Orthorhombic Sc4AsP2Te from first principles

Sc4AsP2Te was built from Sc4Bi3Te (Cmmm) by replacing 33.3% of the Bi by As in an ordered pattern, then replacing Bi by P.

PBEsol: plane-wave DFT, gave the structure
HSE06: hybrid DFT, relaxed for itself
PET-OMat-S: machine-learned potential, relaxed for itself

Computing times, on virtual CPUs of a shared AMD EPYC server
Method | k-points | One run
PBEsol | 5×5×9 | 28 s on 1 CPU
r2SCAN | 5×5×9 | 28 s on 1 CPU
HSE06 | 4×4×7 | 50 s on 2 CPUs
HISS | 4×4×7 | 55 s on 2 CPUs
PET-OMat-S | n/a | under 1 s on 1 CPU
One run is the wall time to compute the 8-atom cell from scratch, at fixed geometry with those k-points, plus any analysis of its bands, orbitals and charges, which differs between methods.

The formation energy's elemental references include orthorhombic P. HSE06 tends to make a metal's bands too wide and its moments too large, so a GGA is often nearer to measurement. The density of states is a broadened average over interpolated bands, and can be 20% or more from the value at the Fermi level itself.

The crystal is orthorhombic (Cmmm). Its primitive cell in extended XYZ format, in Å:
8
Lattice="3.8516 -5.4309 0 3.8516 5.4309 0 0 0 3.8333" pbc="T T T"
Sc 2.067 0 0
Sc 5.637 0 0
Sc 3.852 -2.625 1.917
Sc 3.852 2.625 1.917
Te 0 0 1.917
As 3.852 0 1.917
P 1.926 2.715 0
P 1.926 -2.715 0

At 0 K, PBEsol finds no imaginary vibration at the zone centre.

Formation energy (eV/atom): PBEsol gives −1.420, HSE06 gives −1.570, PET-OMat-S gives −1.363
Volume per atom (Å³): PBEsol gives 20.05, HSE06 gives 20.61, PET-OMat-S gives 20.91
Bulk modulus (GPa): PBEsol gives 93, HSE06 gives 93, PET-OMat-S gives 85
Density of states at E_F (states/eV per atom): PBEsol gives 0.25, HSE06 gives 0.23
Shear modulus (GPa): PBEsol gives 59, HSE06 gives 63, PET-OMat-S gives 53
Debye temperature from elasticity (K): PBEsol gives 436, HSE06 gives 451, PET-OMat-S gives 417

It has no band gap in PBEsol, and the states at the Fermi level are mainly Sc d. It has none in HSE06 or HISS either.